Relaxed structures: CdZnAsI

Superlattices of CdZnAsI and CdMgAsI were built with (10-10) interfaces. Each has n planes of Zn and then n of Mg, and n was varied. Indices refer to the conventional cell of the ordered crystal (R3m). Each stands free: its atoms and lattice relaxed, so the two kinds of layer share one in-plane lattice. The two pure crystals are given unstrained, in the same structure.

Cd2MgZnAs2I2 (Pm), 2 + 2 superlattice, relaxed in PBEsol (VASP):
{"group": "Pm", "cell": {"a": 8.973, "b": 4.44, "c": 12.577, "beta": 90.11}, "sites": [["As", "1a", 0.238, 0, 0.1313], ["As", "1a", 0.7349, 0, 0.6351], ["As", "1b", 0.4903, 0.5, 0.3812], ["As", "1b", 0.9832, 0.5, 0.8846], ["Cd", "1a", 0.0598, 0, 0.9698], ["Cd", "1a", 0.5694, 0, 0.4696], ["Cd", "1b", 0.3092, 0.5, 0.2218], ["Cd", "1b", 0.8161, 0.5, 0.7193], ["I", "1a", 0.251, 0, 0.6239], ["I", "1a", 0.7378, 0, 0.1274], ["I", "1b", 0.5017, 0.5, 0.8879], ["I", "1b", 0.9881, 0.5, 0.3661], ["Mg", "1a", 0.958, 0, 0.5153], ["Mg", "1b", 0.2179, 0.5, 0.7766], ["Zn", "1a", 0.4541, 0, 0.0274], ["Zn", "1b", 0.6906, 0.5, 0.2628]]}
